Relaxed structures: NaH6Al3Se2O14

One point defect at a time was put into NaH6Al3Se2O14: H vacancy; O vacancy (2-fold site); Se interstitial. The perfect cell has 26 atoms. Its lattice was held, and the atoms relaxed.

NaH6Al3Se2O14 (R-3m), relaxed in PBEsol (VASP):
{"group": "R-3m", "cell": {"a": 7.057, "c": 17.083}, "sites": [["Al", "9d", 0, 0.5, 0.5], ["H", "18h", 0.0624, 0.5312, 0.2158], ["Na", "3a", 0, 0, 0], ["O", "6c", 0, 0, 0.4074], ["O", "18h", 0.0757, 0.5379, 0.3884], ["O", "18h", 0.0837, 0.5419, 0.8095], ["Se", "6c", 0, 0, 0.3107]]}

A neutral H vacancy in NaH6Al3Se2O14 (R-3m), 26-atom cell, spin-polarized, relaxed in PBEsol (VASP):
25
Lattice="3.5284 2.0371 5.6943 -3.5284 2.0371 5.6943 0 -4.0742 5.6943" pbc="T T T"
Al -1.769 1.021 2.853
O -1.343 0.775 4.748
O -0.003 -1.591 4.766
O 1.376 0.799 4.766
Se 0.023 -0.013 5.322
Na -3.436 1.984 5.699
O 0.078 -0.045 6.963
H 0.003 -1.677 7.616
H 1.454 0.836 7.616
O -0.007 -2.529 8.141
O 2.186 1.271 8.141
O -2.385 1.377 8.12
Al 1.764 -3.042 8.561
Al 3.517 -0.006 8.561
O -2.199 -1.254 8.949
O -0.013 2.532 8.949
O 2.212 -1.277 8.972
H -1.413 -0.812 9.367
H 1.438 -0.83 9.402
H -0.003 1.63 9.367
O -0.003 0.002 10.133
Se -0.009 0.005 11.788
O -1.371 -0.773 12.344
O 1.355 -0.782 12.345
O -0.016 1.574 12.344

A neutral O vacancy (2-fold site) in NaH6Al3Se2O14 (R-3m), 26-atom cell, relaxed in PBEsol (VASP):
25
Lattice="3.5284 2.0371 5.6943 -3.5284 2.0371 5.6943 0 -4.0742 5.6943" pbc="T T T"
Al 0 -1.994 3.06
O -1.394 0.764 4.733
O 1.394 0.764 4.733
O 0 -1.539 4.843
Se 0 0.075 5.325
Na 0 -3.828 5.832
O 0 0.054 6.976
H 0 -1.664 7.725
H -1.442 0.769 7.731
H 1.442 0.769 7.731
O 0 -2.569 8.126
O -2.252 1.225 8.079
O 2.252 1.225 8.079
O -2.22 -1.266 8.917
O 2.22 -1.266 8.917
O 0 2.484 8.927
H -1.412 -0.857 9.357
H 1.412 -0.857 9.357
H 0 1.586 9.365
O 0 -0.083 10.091
Se 0 0.151 11.776
O -1.334 -0.799 12.31
O 1.334 -0.799 12.31
Al -1.731 -1.034 14.149
Al 1.731 -1.034 14.149

A neutral Se interstitial in NaH6Al3Se2O14 (R-3m), 26-atom cell, relaxed in PBEsol (VASP):
27
Lattice="3.5284 2.0371 5.6943 -3.5284 2.0371 5.6943 0 -4.0742 5.6943" pbc="T T T"
Al 1.739 1.057 3
O -0.065 -1.67 4.779
O -1.424 0.722 4.796
O 1.284 0.739 4.852
Se -0.102 -0.129 5.348
Na -0.029 -3.962 5.922
O -0.056 -0.132 7.001
H 0.032 -1.663 7.787
H -1.433 0.844 7.811
H 1.488 0.815 7.793
O 2.293 1.292 8.101
O -2.176 1.239 8.327
O -0.005 -2.48 8.352
Al -1.745 -3.011 8.591
O 0.01 2.661 8.886
O -2.165 -1.239 9.019
O 2.228 -1.246 9.014
H -1.317 -0.744 9.052
H 0.154 1.647 9.122
H 1.488 -0.662 9.371
O 0.388 0.442 9.676
Se -0.635 0.691 11.041
Se -0.022 -1.4 11.913
O 0.166 1.642 12.217
O 1.448 -0.71 12.473
O -1.564 -0.799 12.592
Al 0.019 1.981 14.172
